Relaxed structures: Na2InBiI6

One point defect at a time was put into Na2InBiI6: In-on-Na antisite (site 1 of 2); Na vacancy (site 2 of 2). The perfect cell has 40 atoms. Its lattice was held, and the atoms relaxed.

A neutral In-on-Na antisite (site 1 of 2) in Na2InBiI6 (R3), 40-atom cell, relaxed in r2SCAN:
{"group": "R3", "cell": {"a": 16.125, "c": 22.385}, "sites": [["Bi", "3a", 0, 0, 0.3244], ["Bi", "9b", 0.0067, 0.5021, 0.3243], ["I", "9b", 0.0062, 0.8414, 0.2491], ["I", "9b", 0.0077, 0.1846, 0.7458], ["I", "9b", 0.0082, 0.3389, 0.2497], ["I", "9b", 0.0094, 0.6543, 0.408], ["I", "9b", 0.0144, 0.1577, 0.4108], ["I", "9b", 0.1614, 0.6835, 0.5742], ["I", "9b", 0.1668, 0.1654, 0.5856], ["I", "9b", 0.1707, 0.4839, 0.7433], ["In", "3a", 0, 0, 0.8192], ["In", "3a", 0, 0, 0.9916], ["In", "9b", 0.1675, 0.8313, 0.1495], ["Na", "3a", 0, 0, 0.5086], ["Na", "9b", 0.1658, 0.8323, 0.334], ["Na", "9b", 0.1665, 0.3363, 0.8436]]}

A neutral In-on-Na antisite (site 1 of 2) in Na2InBiI6 (R3), 40-atom cell, relaxed in PBEsol:
{"group": "R3", "cell": {"a": 15.956, "c": 22.014}, "sites": [["Bi", "3a", 0, 0, 0.3241], ["Bi", "9b", 0.006, 0.5013, 0.3242], ["I", "9b", 0.0071, 0.6533, 0.409], ["I", "9b", 0.0085, 0.1846, 0.7467], ["I", "9b", 0.0097, 0.8433, 0.2475], ["I", "9b", 0.0112, 0.3407, 0.2486], ["I", "9b", 0.0115, 0.1565, 0.4112], ["I", "9b", 0.1658, 0.6694, 0.251], ["I", "9b", 0.1668, 0.6862, 0.5724], ["I", "9b", 0.1694, 0.4843, 0.7434], ["In", "3a", 0, 0, 0.8194], ["In", "3a", 0, 0, 0.9922], ["In", "9b", 0.167, 0.8311, 0.15], ["Na", "3a", 0, 0, 0.5097], ["Na", "9b", 0.0001, 0.5012, 0.002], ["Na", "9b", 0.1667, 0.3362, 0.8447]]}

A neutral In-on-Na antisite (site 1 of 2) in Na2InBiI6 (R3), 40-atom cell, relaxed in r2SCAN+D3(BJ):
{"group": "R3", "cell": {"a": 15.921, "c": 22.2}, "sites": [["Bi", "3a", 0, 0, 0.3248], ["Bi", "9b", 0.0072, 0.5027, 0.3246], ["I", "9b", 0.0048, 0.84, 0.2491], ["I", "9b", 0.0057, 0.3365, 0.25], ["I", "9b", 0.0059, 0.1833, 0.7474], ["I", "9b", 0.0096, 0.6567, 0.4084], ["I", "9b", 0.0161, 0.1605, 0.4119], ["I", "9b", 0.1558, 0.6815, 0.5735], ["I", "9b", 0.1644, 0.1619, 0.5862], ["I", "9b", 0.1735, 0.4884, 0.7428], ["In", "3a", 0, 0, 0.8222], ["In", "3a", 0, 0, 0.9873], ["In", "9b", 0.1679, 0.8317, 0.1499], ["Na", "3a", 0, 0, 0.507], ["Na", "9b", 0.1665, 0.8326, 0.3332], ["Na", "9b", 0.1669, 0.3382, 0.8417]]}

A neutral Na vacancy (site 2 of 2) in Na2InBiI6 (R3), 40-atom cell, relaxed in r2SCAN:
{"group": "R3", "cell": {"a": 16.125, "c": 22.385}, "sites": [["Bi", "3a", 0, 0, 0.3253], ["Bi", "9b", 0.0015, 0.5039, 0.3229], ["I", "9b", 0.0037, 0.8241, 0.5816], ["I", "9b", 0.0043, 0.3237, 0.5788], ["I", "9b", 0.0054, 0.6553, 0.4117], ["I", "9b", 0.0125, 0.1861, 0.7423], ["I", "9b", 0.0148, 0.8467, 0.2441], ["I", "9b", 0.155, 0.0011, 0.4041], ["I", "9b", 0.1648, 0.1612, 0.9187], ["I", "9b", 0.1685, 0.4873, 0.7455], ["In", "3a", 0, 0, 0.8171], ["In", "9b", 0.1682, 0.3376, 0.1502], ["Na", "3a", 0, 0, 0.007], ["Na", "9b", 0.1666, 0.3338, 0.3336], ["Na", "9b", 0.168, 0.3361, 0.8449]]}

A neutral Na vacancy (site 2 of 2) in Na2InBiI6 (R3), 40-atom cell, relaxed in PBEsol:
{"group": "R3", "cell": {"a": 15.956, "c": 22.014}, "sites": [["Bi", "3a", 0, 0, 0.3248], ["Bi", "9b", 0.0005, 0.5031, 0.323], ["I", "9b", 0.0016, 0.8211, 0.5803], ["I", "9b", 0.0024, 0.6538, 0.4123], ["I", "9b", 0.0033, 0.3206, 0.5774], ["I", "9b", 0.0141, 0.1856, 0.7432], ["I", "9b", 0.0178, 0.8492, 0.2429], ["I", "9b", 0.1563, 0.0024, 0.4046], ["I", "9b", 0.1631, 0.1581, 0.9172], ["I", "9b", 0.1653, 0.4859, 0.745], ["In", "3a", 0, 0, 0.8177], ["In", "9b", 0.1695, 0.3394, 0.1514], ["Na", "3a", 0, 0, 0.008], ["Na", "9b", 0.1668, 0.3341, 0.335], ["Na", "9b", 0.1682, 0.3367, 0.8459]]}

A neutral Na vacancy (site 2 of 2) in Na2InBiI6 (R3), 40-atom cell, relaxed in r2SCAN+D3(BJ):
{"group": "R3", "cell": {"a": 15.921, "c": 22.2}, "sites": [["Bi", "3a", 0, 0, 0.3267], ["Bi", "9b", 0.0027, 0.5043, 0.3229], ["I", "9b", 0.0034, 0.3253, 0.5785], ["I", "9b", 0.0038, 0.8299, 0.5809], ["I", "9b", 0.0038, 0.1576, 0.4066], ["I", "9b", 0.0073, 0.6579, 0.4118], ["I", "9b", 0.0098, 0.1846, 0.7432], ["I", "9b", 0.0121, 0.8442, 0.2448], ["I", "9b", 0.1656, 0.1634, 0.9182], ["I", "9b", 0.1687, 0.4888, 0.7452], ["In", "3a", 0, 0, 0.818], ["In", "9b", 0.1695, 0.339, 0.1506], ["Na", "3a", 0, 0, 0.0056], ["Na", "9b", 0.1673, 0.3346, 0.3321], ["Na", "9b", 0.168, 0.8318, 0.8434]]}
